Orthorhombic NbCrCo from first principles

The starting structure is a calculated one from the Alexandria database (agm005697735).

Method
Structure relaxed by PBEsol in a DFT program. Relaxed separately: the hybrid HSE06, the machine-learned potential PET-OMat-S and r2SCAN.

Computing times, on virtual CPUs of a shared Intel Xeon server
Method | k-points | One run
PBEsol | 11×11×11 | 76 s on 1 CPU
r2SCAN | 11×11×11 | 96 s on 1 CPU
HSEsol | 9×9×9 | 69 s on 8 CPUs
HSE06 | 9×9×9 | 2.6 min on 8 CPUs
PET-OMat-S | n/a | under 1 s on 1 CPU
PBEsol+DMFT (w2dynamics) | 10×10×10 | not given
One run is the wall time to compute the 6-atom cell from scratch, at fixed geometry with those k-points, plus any analysis of its bands, orbitals and charges, which differs between methods. DMFT's k-points and times are for primitive cells, which can have fewer atoms, and one run covers its bands and all the iterations of its loop.

The properties listed below are for a state with no moment on Co or Cr. HSE06 tends to make a metal's bands too wide and its moments too large, so a GGA is often nearer to measurement. The density of states is a broadened average over interpolated bands, and can be 20% or more from the value at the Fermi level itself.

Structure
{"space_group": "Imma (No. 74)", "abc_angstrom": [4.644, 4.881, 6.786], "angles": [90, 90, 90], "sites": [["Cr", "4c", 0.25, 0.25, 0.25], ["Co", "4a", 0, 0, 0], ["Nb", "4e", 0, 0.25, 0.6226]]}

Stability
At 0 K, PBEsol finds no imaginary vibration at the zone centre.

Properties
Property | PBEsol | HSE06 | PET-OMat-S | r2SCAN
Formation energy (eV/atom) | −0.127 | 0.541 | −0.097 | 0.068
Volume per atom (Å³) | 12.82 | 12.83 | 13.31 | 13.03
Bulk modulus (GPa) | 252 | n/a | 202 | 247
Density of states at E_F (states/eV per atom) | 1.36 | 0.62 | n/a | 1.25
Shear modulus (GPa) | 102 | n/a | 80 | 97
Debye temperature from elasticity (K) | 485 | n/a | 433 | 475
Highest phonon at Γ (cm⁻¹) | 336 | n/a | 316 | 326

It has no band gap in PBEsol, and the states at the Fermi level are mainly Cr d, Co d and Nb d. It has none in HSEsol or HSE06 either. Dynamical mean-field theory (PBEsol+DMFT in w2dynamics; U = 7.3 eV and J = 0.88 eV on Co d; U = 4.5 eV and J = 0.7 eV on Cr d; U = 3 eV and J = 0.48 eV on Nb d) describes the paramagnet at 600 K. Such results depend on U and J. The paramagnet is a Fermi liquid. It has a mass enhancement of 1.4 and no large unscreened d moment.